Relaxed structures: Y2Pt4InGa

In Y2Pt4InGa, every In atom was replaced by Mg, Cd or Pb. Each began in the structure of Y2Pt4InGa, and the atoms and the lattice relaxed within its symmetry.

Y2Pt4InGa (P-3m1), relaxed in PBEsol (VASP):
{"group": "P-3m1", "cell": {"a": 4.43, "c": 8.956}, "sites": [["Ga", "1b", 0, 0, 0.5], ["In", "1a", 0, 0, 0], ["Pt", "2d", "1/3", "2/3", 0.5824], ["Pt", "2d", "1/3", "2/3", 0.9053], ["Y", "2d", "1/3", "2/3", 0.254]]}

Y2Pt4InGa (P-3m1), relaxed in OFR2 (VASP):
{"group": "P-3m1", "cell": {"a": 4.426, "c": 9.012}, "sites": [["Ga", "1b", 0, 0, 0.5], ["In", "1a", 0, 0, 0], ["Pt", "2d", "1/3", "2/3", 0.5821], ["Pt", "2d", "1/3", "2/3", 0.9046], ["Y", "2d", "1/3", "2/3", 0.2544]]}

Y2Pt4MgGa (P-3m1), relaxed in PBEsol (VASP):
{"group": "P-3m1", "cell": {"a": 4.379, "c": 8.949}, "sites": [["Ga", "1b", 0, 0, 0.5], ["Mg", "1a", 0, 0, 0], ["Pt", "2d", "1/3", "2/3", 0.5831], ["Pt", "2d", "1/3", "2/3", 0.9091], ["Y", "2d", "1/3", "2/3", 0.2511]]}

Y2Pt4MgGa (P-3m1), relaxed in OFR2 (VASP):
{"group": "P-3m1", "cell": {"a": 4.372, "c": 9.005}, "sites": [["Ga", "1b", 0, 0, 0.5], ["Mg", "1a", 0, 0, 0], ["Pt", "2d", "1/3", "2/3", 0.5828], ["Pt", "2d", "1/3", "2/3", 0.9093], ["Y", "2d", "1/3", "2/3", 0.2511]]}

Y2Pt4CdGa (P-3m1), relaxed in PBEsol (VASP):
{"group": "P-3m1", "cell": {"a": 4.438, "c": 8.884}, "sites": [["Cd", "1a", 0, 0, 0], ["Ga", "1b", 0, 0, 0.5], ["Pt", "2d", "1/3", "2/3", 0.5817], ["Pt", "2d", "1/3", "2/3", 0.9039], ["Y", "2d", "1/3", "2/3", 0.2502]]}

Y2Pt4CdGa (P-3m1), relaxed in OFR2 (VASP):
{"group": "P-3m1", "cell": {"a": 4.433, "c": 8.94}, "sites": [["Cd", "1a", 0, 0, 0], ["Ga", "1b", 0, 0, 0.5], ["Pt", "2d", "1/3", "2/3", 0.5814], ["Pt", "2d", "1/3", "2/3", 0.9028], ["Y", "2d", "1/3", "2/3", 0.2507]]}

Y2Pt4PbGa (P-3m1), relaxed in PBEsol (VASP):
{"group": "P-3m1", "cell": {"a": 4.467, "c": 9.019}, "sites": [["Ga", "1b", 0, 0, 0.5], ["Pb", "1a", 0, 0, 0], ["Pt", "2d", "1/3", "2/3", 0.5795], ["Pt", "2d", "1/3", "2/3", 0.8974], ["Y", "2d", "1/3", "2/3", 0.2567]]}

Y2Pt4PbGa (P-3m1), relaxed in OFR2 (VASP):
{"group": "P-3m1", "cell": {"a": 4.459, "c": 9.102}, "sites": [["Ga", "1b", 0, 0, 0.5], ["Pb", "1a", 0, 0, 0], ["Pt", "2d", "1/3", "2/3", 0.5787], ["Pt", "2d", "1/3", "2/3", 0.8952], ["Y", "2d", "1/3", "2/3", 0.2575]]}
